Relaxed structures: LaMn2Si2

One point defect at a time was put into LaMn2Si2: Si vacancy; Si-on-Mn antisite. The perfect cell has 25 atoms. Its lattice was held, and the atoms relaxed.

A neutral Si vacancy in LaMn2Si2 (I4/mmm), 25-atom cell, spin-polarized, relaxed in PBE:
{"group": "I4", "cell": {"a": 8.965, "c": 10.646}, "sites": [["La", "2a", 0, 0, 0.4039], ["La", "8c", 0.0989, 0.2926, 0.899], ["Mn", "4b", 0, 0.5, 0.1514], ["Mn", "8c", 0.1004, 0.8023, 0.155], ["Mn", "8c", 0.1035, 0.7913, 0.6458], ["Si", "2a", 0, 0, 0.7474], ["Si", "8c", 0.0977, 0.3036, 0.2768], ["Si", "8c", 0.1002, 0.3033, 0.5276]]}

A neutral Si-on-Mn antisite in LaMn2Si2 (I4/mmm), 25-atom cell, spin-polarized, relaxed in PBE:
{"group": "I-4", "cell": {"a": 8.965, "c": 10.646}, "sites": [["La", "2d", 0, 0.5, 0.75], ["La", "8g", 0.0984, 0.7984, 0.2495], ["Mn", "2a", 0, 0, 0], ["Mn", "8g", 0.0986, 0.2959, 0.5004], ["Mn", "8g", 0.1, 0.2999, 0.9994], ["Si", "2b", 0, 0, 0.5], ["Si", "4f", 0, 0.5, 0.1198], ["Si", "8g", 0.1, 0.8004, 0.8793], ["Si", "8g", 0.1037, 0.7929, 0.6294]]}
